Relaxed structures: Ti2TaAl5

In Ti2TaAl5, every Ta atom was replaced by Zr, Nb or Mo. Each began in the structure of Ti2TaAl5, and the atoms and the lattice relaxed within its symmetry.

Ti2TaAl5 (I4/mmm), relaxed in PBEsol (VASP):
{"group": "I4/mmm", "cell": {"a": 3.915, "c": 16.346}, "sites": [["Al", "2b", 0, 0, 0.5], ["Al", "8g", 0, 0.5, 0.1272], ["Ta", "2a", 0, 0, 0], ["Ti", "4e", 0, 0, 0.2449]]}

Ti2TaAl5 (I4/mmm), relaxed in LDA (GPAW):
{"group": "I4/mmm", "cell": {"a": 3.88, "c": 16.209}, "sites": [["Al", "2b", 0, 0, 0.5], ["Al", "8g", 0, 0.5, 0.1273], ["Ta", "2a", 0, 0, 0], ["Ti", "4e", 0, 0, 0.2448]]}

Ti2ZrAl5 (I4/mmm), relaxed in LDA (GPAW):
{"group": "I4/mmm", "cell": {"a": 3.947, "c": 16.374}, "sites": [["Al", "2b", 0, 0, 0.5], ["Al", "8g", 0, 0.5, 0.1302], ["Ti", "4e", 0, 0, 0.2428], ["Zr", "2a", 0, 0, 0]]}

Ti2MoAl5 (I4/mmm), relaxed in PBEsol (VASP):
{"group": "I4/mmm", "cell": {"a": 3.87, "c": 16.3}, "sites": [["Al", "2b", 0, 0, 0.5], ["Al", "8g", 0, 0.5, 0.1252], ["Mo", "2a", 0, 0, 0], ["Ti", "4e", 0, 0, 0.2475]]}

Ti2MoAl5 (I4/mmm), relaxed in LDA (GPAW):
{"group": "I4/mmm", "cell": {"a": 3.835, "c": 16.184}, "sites": [["Al", "2b", 0, 0, 0.5], ["Al", "8g", 0, 0.5, 0.1253], ["Mo", "2a", 0, 0, 0], ["Ti", "4e", 0, 0, 0.2475]]}
